Relaxed structures: Ru5Ni2Al7

The amount of Co in Ru5Ni2Al7 was varied, by putting it in place of one Ru atom (next to 8 Al, 2 Ni and 4 Ru) in cells of 28 and 14 atoms. In each cell the atoms and the lattice relaxed.

Ru5Ni2Al7 (P4/mmm), relaxed in BEEF-vdW (VASP):
{"group": "P4/mmm", "cell": {"a": 3.008, "c": 20.516}, "sites": [["Al", "1a", 0, 0, 0], ["Al", "2g", 0, 0, 0.1466], ["Al", "2g", 0, 0, 0.2899], ["Al", "2g", 0, 0, 0.4301], ["Ni", "2h", 0.5, 0.5, 0.3603], ["Ru", "1d", 0.5, 0.5, 0.5], ["Ru", "2h", 0.5, 0.5, 0.0732], ["Ru", "2h", 0.5, 0.5, 0.2208]]}

Ru5Ni2Al7 (P4/mmm), relaxed in HSE06 (our DFT code):
{"group": "P4/mmm", "cell": {"a": 2.976, "c": 20.246}, "sites": [["Al", "1a", 0, 0, 0], ["Al", "2g", 0, 0, 0.1465], ["Al", "2g", 0, 0, 0.2881], ["Al", "2g", 0, 0, 0.4309], ["Ni", "2h", 0.5, 0.5, 0.3604], ["Ru", "1d", 0.5, 0.5, 0.5], ["Ru", "2h", 0.5, 0.5, 0.0736], ["Ru", "2h", 0.5, 0.5, 0.2214]]}

Co substituting for Ru (next to 8 Al, 2 Ni and 4 Ru) in Ru5Ni2Al7 (P4/mmm), 10% Co, relaxed in PBEsol (our DFT code):
{"group": "I4/mmm", "cell": {"a": 4.181, "c": 40.605}, "sites": [["Al", "4d", 0, 0.5, 0.25], ["Al", "8g", 0, 0.5, 0.0346], ["Al", "8g", 0, 0.5, 0.1041], ["Al", "8g", 0, 0.5, 0.1761], ["Co", "2b", 0, 0, 0.5], ["Ni", "4e", 0, 0, 0.0689], ["Ni", "4e", 0, 0, 0.4315], ["Ru", "2a", 0, 0, 0], ["Ru", "4e", 0, 0, 0.1388], ["Ru", "4e", 0, 0, 0.2131], ["Ru", "4e", 0, 0, 0.2869], ["Ru", "4e", 0, 0, 0.3611]]}

Co substituting for Ru (next to 8 Al, 2 Ni and 4 Ru) in Ru5Ni2Al7 (P4/mmm), 10% Co, relaxed in BEEF-vdW (VASP):
{"group": "I4/mmm", "cell": {"a": 4.229, "c": 41.054}, "sites": [["Al", "4d", 0, 0.5, 0.25], ["Al", "8g", 0, 0.5, 0.0346], ["Al", "8g", 0, 0.5, 0.1043], ["Al", "8g", 0, 0.5, 0.1761], ["Co", "2b", 0, 0, 0.5], ["Ni", "4e", 0, 0, 0.069], ["Ni", "4e", 0, 0, 0.4315], ["Ru", "2a", 0, 0, 0], ["Ru", "4e", 0, 0, 0.1389], ["Ru", "4e", 0, 0, 0.2131], ["Ru", "4e", 0, 0, 0.2869], ["Ru", "4e", 0, 0, 0.361]]}

Co substituting for Ru (next to 8 Al, 2 Ni and 4 Ru) in Ru5Ni2Al7 (P4/mmm), 20% Co, spin-polarized, relaxed in PBEsol (our DFT code):
14
Lattice="2.9527 0 0 0 2.9527 0 0 0 20.1496" pbc="T T T"
Al 0 0 0
Ru 1.476 1.476 1.496
Al 0 0 2.995
Ru 1.476 1.476 4.511
Al 0 0 5.921
Ni 1.476 1.476 7.368
Al 0 0 8.723
Co 1.476 1.476 10.075
Al 0 0 11.426
Ni 1.476 1.476 12.781
Al 0 0 14.229
Ru 1.476 1.476 15.639
Al 0 0 17.155
Ru 1.476 1.476 18.654

Co substituting for Ru (next to 8 Al, 2 Ni and 4 Ru) in Ru5Ni2Al7 (P4/mmm), 20% Co, spin-polarized, relaxed in BEEF-vdW (VASP):
14
Lattice="2.9874 0 0 0 2.9874 0 0 0 20.3804" pbc="T T T"
Al 0 0 0
Ru 1.494 1.494 1.513
Al 0 0 3.026
Ru 1.494 1.494 4.558
Al 0 0 5.979
Ni 1.494 1.494 7.447
Al 0 0 8.823
Co 1.494 1.494 10.19
Al 0 0 11.557
Ni 1.494 1.494 12.933
Al 0 0 14.401
Ru 1.494 1.494 15.823
Al 0 0 17.354
Ru 1.494 1.494 18.868

Co substituting for Ru (next to 8 Al, 2 Ni and 4 Ru) in Ru5Ni2Al7 (P4/mmm), 20% Co, spin-polarized, relaxed in HSE06 (our DFT code):
14
Lattice="2.9603 0 0 0 2.9603 0 0 0 20.132" pbc="T T T"
Al 0 0 0
Ru 1.48 1.48 1.497
Al 0 0 2.982
Ru 1.48 1.48 4.502
Al 0 0 5.859
Ni 1.48 1.48 7.347
Al 0 0 8.707
Co 1.48 1.48 10.066
Al 0 0 11.425
Ni 1.48 1.48 12.785
Al 0 0 14.273
Ru 1.48 1.48 15.63
Al 0 0 17.15
Ru 1.48 1.48 18.635
